Relaxed structures: Pd5AuCu8

Hydrostatic pressure was applied to Pd5AuCu8. The atoms and the lattice relaxed at each pressure.

Pd5AuCu8 (Amm2), relaxed in PBEsol (VASP) (doubtful: it relaxed to a cell whose proportions differ from the given one's by over 8%):
{"group": "Amm2", "cell": {"a": 3.907, "b": 3.907, "c": 23.693}, "sites": [["Au", "2a", 0, 0, 0.709], ["Cu", "2a", 0, 0, 0.1346], ["Cu", "2a", 0, 0, 0.4279], ["Cu", "2a", 0, 0, 0.571], ["Cu", "2a", 0, 0, 0.8648], ["Cu", "2b", 0.5, 0, 0.0713], ["Cu", "2b", 0.5, 0, 0.365], ["Cu", "2b", 0.5, 0, 0.6346], ["Cu", "2b", 0.5, 0, 0.9277], ["Pd", "2a", 0, 0, 0.2933], ["Pd", "2a", 0, 0, 0.9995], ["Pd", "2b", 0.5, 0, 0.2084], ["Pd", "2b", 0.5, 0, 0.4996], ["Pd", "2b", 0.5, 0, 0.7933]]}

Pd5AuCu8 (Amm2), relaxed in optB88-vdW (SIESTA) (doubtful: the differences between the cells may be largely numerical noise or rounding):
{"group": "Amm2", "cell": {"a": 3.999, "b": 3.997, "c": 23.795}, "sites": [["Au", "2a", 0, 0, 0.7088], ["Cu", "2a", 0, 0, 0.1338], ["Cu", "2a", 0, 0, 0.4277], ["Cu", "2a", 0, 0, 0.571], ["Cu", "2a", 0, 0, 0.8653], ["Cu", "2b", 0.5, 0, 0.0711], ["Cu", "2b", 0.5, 0, 0.3655], ["Cu", "2b", 0.5, 0, 0.6338], ["Cu", "2b", 0.5, 0, 0.9276], ["Pd", "2a", 0, 0, 0.294], ["Pd", "2a", 0, 0, 0.9994], ["Pd", "2b", 0.5, 0, 0.2084], ["Pd", "2b", 0.5, 0, 0.4995], ["Pd", "2b", 0.5, 0, 0.794]]}

Pd5AuCu8 (Amm2), at 2.5 GPa, relaxed in r2SCAN (VASP):
{"group": "Amm2", "cell": {"a": 4.019, "b": 4.023, "c": 22.496}, "sites": [["Au", "2a", 0, 0, 0.2919], ["Cu", "2a", 0, 0, 0.1338], ["Cu", "2a", 0, 0, 0.4288], ["Cu", "2a", 0, 0, 0.5725], ["Cu", "2a", 0, 0, 0.8669], ["Cu", "2b", 0.5, 0, 0.0726], ["Cu", "2b", 0.5, 0, 0.3669], ["Cu", "2b", 0.5, 0, 0.6336], ["Cu", "2b", 0.5, 0, 0.9284], ["Pd", "2a", 0, 0, 0.0004], ["Pd", "2a", 0, 0, 0.7054], ["Pd", "2b", 0.5, 0, 0.2054], ["Pd", "2b", 0.5, 0, 0.5004], ["Pd", "2b", 0.5, 0, 0.793]]}

Pd5AuCu8 (Amm2), at 2.5 GPa, relaxed in PBEsol (VASP) (doubtful: it relaxed to a cell whose proportions differ from the given one's by over 8%):
{"group": "Amm2", "cell": {"a": 3.893, "b": 3.893, "c": 23.541}, "sites": [["Au", "2a", 0, 0, 0.709], ["Cu", "2a", 0, 0, 0.1345], ["Cu", "2a", 0, 0, 0.4278], ["Cu", "2a", 0, 0, 0.5711], ["Cu", "2a", 0, 0, 0.8649], ["Cu", "2b", 0.5, 0, 0.0713], ["Cu", "2b", 0.5, 0, 0.3651], ["Cu", "2b", 0.5, 0, 0.6345], ["Cu", "2b", 0.5, 0, 0.9277], ["Pd", "2a", 0, 0, 0.2934], ["Pd", "2a", 0, 0, 0.9995], ["Pd", "2b", 0.5, 0, 0.2084], ["Pd", "2b", 0.5, 0, 0.4996], ["Pd", "2b", 0.5, 0, 0.7933]]}

Pd5AuCu8 (Amm2), at 2.5 GPa, relaxed in optB88-vdW (SIESTA) (doubtful: the differences between the cells may be largely numerical noise or rounding):
{"group": "Amm2", "cell": {"a": 3.969, "b": 3.968, "c": 23.764}, "sites": [["Au", "2a", 0, 0, 0.7089], ["Cu", "2a", 0, 0, 0.1338], ["Cu", "2a", 0, 0, 0.4277], ["Cu", "2a", 0, 0, 0.571], ["Cu", "2a", 0, 0, 0.8653], ["Cu", "2b", 0.5, 0, 0.0711], ["Cu", "2b", 0.5, 0, 0.3655], ["Cu", "2b", 0.5, 0, 0.6338], ["Cu", "2b", 0.5, 0, 0.9276], ["Pd", "2a", 0, 0, 0.294], ["Pd", "2a", 0, 0, 0.9994], ["Pd", "2b", 0.5, 0, 0.2084], ["Pd", "2b", 0.5, 0, 0.4995], ["Pd", "2b", 0.5, 0, 0.7939]]}

Pd5AuCu8 (Amm2), at 5 GPa, relaxed in r2SCAN (VASP):
{"group": "Amm2", "cell": {"a": 4.002, "b": 4.005, "c": 22.401}, "sites": [["Au", "2a", 0, 0, 0.292], ["Cu", "2a", 0, 0, 0.1337], ["Cu", "2a", 0, 0, 0.4287], ["Cu", "2a", 0, 0, 0.5726], ["Cu", "2a", 0, 0, 0.8669], ["Cu", "2b", 0.5, 0, 0.0726], ["Cu", "2b", 0.5, 0, 0.3669], ["Cu", "2b", 0.5, 0, 0.6336], ["Cu", "2b", 0.5, 0, 0.9284], ["Pd", "2a", 0, 0, 0.0004], ["Pd", "2a", 0, 0, 0.7054], ["Pd", "2b", 0.5, 0, 0.2054], ["Pd", "2b", 0.5, 0, 0.5003], ["Pd", "2b", 0.5, 0, 0.7929]]}

Pd5AuCu8 (Amm2), at 5 GPa, relaxed in PBEsol (VASP):
{"group": "Amm2", "cell": {"a": 3.881, "b": 3.881, "c": 23.396}, "sites": [["Au", "2a", 0, 0, 0.2911], ["Cu", "2a", 0, 0, 0.135], ["Cu", "2a", 0, 0, 0.4289], ["Cu", "2a", 0, 0, 0.5722], ["Cu", "2a", 0, 0, 0.8656], ["Cu", "2b", 0.5, 0, 0.0724], ["Cu", "2b", 0.5, 0, 0.3656], ["Cu", "2b", 0.5, 0, 0.6348], ["Cu", "2b", 0.5, 0, 0.9286], ["Pd", "2a", 0, 0, 0.0005], ["Pd", "2a", 0, 0, 0.7066], ["Pd", "2b", 0.5, 0, 0.2066], ["Pd", "2b", 0.5, 0, 0.5004], ["Pd", "2b", 0.5, 0, 0.7917]]}

Pd5AuCu8 (Amm2), at 5 GPa, relaxed in optB88-vdW (SIESTA) (doubtful: the differences between the cells may be largely numerical noise or rounding):
{"group": "Amm2", "cell": {"a": 3.96, "b": 3.96, "c": 23.539}, "sites": [["Au", "2a", 0, 0, 0.7089], ["Cu", "2a", 0, 0, 0.1338], ["Cu", "2a", 0, 0, 0.4277], ["Cu", "2a", 0, 0, 0.5711], ["Cu", "2a", 0, 0, 0.8653], ["Cu", "2b", 0.5, 0, 0.0712], ["Cu", "2b", 0.5, 0, 0.3655], ["Cu", "2b", 0.5, 0, 0.6338], ["Cu", "2b", 0.5, 0, 0.9276], ["Pd", "2a", 0, 0, 0.2939], ["Pd", "2a", 0, 0, 0.9995], ["Pd", "2b", 0.5, 0, 0.2083], ["Pd", "2b", 0.5, 0, 0.4996], ["Pd", "2b", 0.5, 0, 0.7939]]}

Pd5AuCu8 (Amm2), at 10 GPa, relaxed in r2SCAN (VASP):
{"group": "Amm2", "cell": {"a": 3.971, "b": 3.973, "c": 22.215}, "sites": [["Au", "2a", 0, 0, 0.2921], ["Cu", "2a", 0, 0, 0.1337], ["Cu", "2a", 0, 0, 0.4286], ["Cu", "2a", 0, 0, 0.5726], ["Cu", "2a", 0, 0, 0.867], ["Cu", "2b", 0.5, 0, 0.0727], ["Cu", "2b", 0.5, 0, 0.367], ["Cu", "2b", 0.5, 0, 0.6335], ["Cu", "2b", 0.5, 0, 0.9283], ["Pd", "2a", 0, 0, 0.0004], ["Pd", "2a", 0, 0, 0.7054], ["Pd", "2b", 0.5, 0, 0.2055], ["Pd", "2b", 0.5, 0, 0.5003], ["Pd", "2b", 0.5, 0, 0.7929]]}

Pd5AuCu8 (Amm2), at 10 GPa, relaxed in PBEsol (VASP):
{"group": "Amm2", "cell": {"a": 3.859, "b": 3.859, "c": 23.121}, "sites": [["Au", "2a", 0, 0, 0.2912], ["Cu", "2a", 0, 0, 0.1348], ["Cu", "2a", 0, 0, 0.4288], ["Cu", "2a", 0, 0, 0.5723], ["Cu", "2a", 0, 0, 0.8658], ["Cu", "2b", 0.5, 0, 0.0725], ["Cu", "2b", 0.5, 0, 0.3658], ["Cu", "2b", 0.5, 0, 0.6346], ["Cu", "2b", 0.5, 0, 0.9285], ["Pd", "2a", 0, 0, 0.0005], ["Pd", "2a", 0, 0, 0.7065], ["Pd", "2b", 0.5, 0, 0.2065], ["Pd", "2b", 0.5, 0, 0.5004], ["Pd", "2b", 0.5, 0, 0.7917]]}

Pd5AuCu8 (Amm2), at 10 GPa, relaxed in optB88-vdW (SIESTA) (doubtful: the differences between the cells may be largely numerical noise or rounding):
{"group": "Amm2", "cell": {"a": 3.913, "b": 3.914, "c": 23.446}, "sites": [["Au", "2a", 0, 0, 0.2912], ["Cu", "2a", 0, 0, 0.1346], ["Cu", "2a", 0, 0, 0.4288], ["Cu", "2a", 0, 0, 0.5724], ["Cu", "2a", 0, 0, 0.8662], ["Cu", "2b", 0.5, 0, 0.0724], ["Cu", "2b", 0.5, 0, 0.3663], ["Cu", "2b", 0.5, 0, 0.6344], ["Cu", "2b", 0.5, 0, 0.9288], ["Pd", "2a", 0, 0, 0.0005], ["Pd", "2a", 0, 0, 0.7061], ["Pd", "2b", 0.5, 0, 0.2061], ["Pd", "2b", 0.5, 0, 0.5004], ["Pd", "2b", 0.5, 0, 0.7917]]}
